Relaxed structures: BaSbH

In BaSbH, a fraction x of the Ba atoms was replaced by Sr. Every composition used one cell of 12 atoms with 4 of these sites, and the atoms and the lattice relaxed.

BaSbH (P1), relaxed in PBEsol (Quantum ESPRESSO):
12
Lattice="2.6857 -0.001 4.7548 -5.3641 -6.4741 0.0059 5.3693 -6.4719 0.0038" pbc="T T T"
Ba 0.019 -12.922 0.032
Ba 0.016 -6.45 0.027
H -2.664 -7.071 0.798
H 2.703 -7.07 0.797
Ba 2.702 -9.66 1.56
H -2.657 -6.829 1.579
H 2.71 -6.828 1.578
Ba 2.7 -3.187 1.555
Sb 0.019 -8.234 3.148
Sb 5.386 -8.233 3.147
Sb 0.017 -4.735 3.156
Sb 5.384 -4.734 3.155

BaSbH (P1), relaxed in r2SCAN (VASP):
12
Lattice="2.7262 -0.0091 4.8065 -5.447 -6.6918 0.018 5.4512 -6.6886 0.0144" pbc="T T T"
Ba -5.431 -6.693 0.025
Ba 0.018 -6.692 0.023
H -2.706 -7.265 0.879
H 2.743 -7.263 0.877
Ba 2.744 -10.017 1.582
H -2.705 -6.992 1.602
H 2.744 -6.991 1.6
Ba 2.742 -3.327 1.566
Sb 0.02 -8.595 3.189
Sb 5.469 -8.593 3.187
Sb 0.018 -4.878 3.181
Sb 5.468 -4.876 3.179

BaSrSb2H2 (P1), relaxed in PBEsol (Quantum ESPRESSO):
12
Lattice="2.6966 0.0017 4.6654 -5.215 -6.4674 -0.095 5.2552 -6.4929 0.0767" pbc="T T T"
H -2.553 -6.931 0.877
H 2.682 -6.944 0.963
Ba 2.617 -9.689 1.472
Ba 2.596 -3.209 1.481
H -2.147 -6.931 1.582
H 3.088 -6.943 1.668
Sb 0.001 -7.969 2.983
Sb -0.024 -5.01 2.997
Sb 5.237 -7.982 3.069
Sb 5.211 -5.022 3.083
Sr 2.582 -6.467 4.603
Sr 7.818 -6.48 4.688

SrSbH (P1), relaxed in PBEsol (Quantum ESPRESSO):
12
Lattice="2.5952 -0.0463 4.4909 -5.0679 -6.384 0.004 5.1315 -6.4286 0.1007" pbc="T T T"
H -2.475 -6.822 1.027
H 2.625 -6.845 1.076
Sr 2.53 -3.374 1.443
Sr 2.562 -9.78 1.495
H -2.17 -6.284 1.551
H 2.929 -6.306 1.599
Sb -0.018 -4.88 2.912
Sb 0.016 -8.275 2.97
Sb 5.115 -8.297 3.018
Sb 5.081 -4.903 2.961
Sr 2.498 -0.194 4.421
Sr 2.53 -6.601 4.474

SrSbH (started in P1), relaxed in r2SCAN (VASP):
{"group": "C2", "cell": {"a": 5.233, "b": 8.924, "c": 6.599, "beta": 91.06}, "sites": [["H", "4c", 0.0462, 0.6708, 0.5458], ["Sb", "4c", 0.0032, 0.3136, 0.2272], ["Sr", "2a", 0, 0.6479, 0], ["Sr", "2b", 0, 0.9772, 0.5]]}
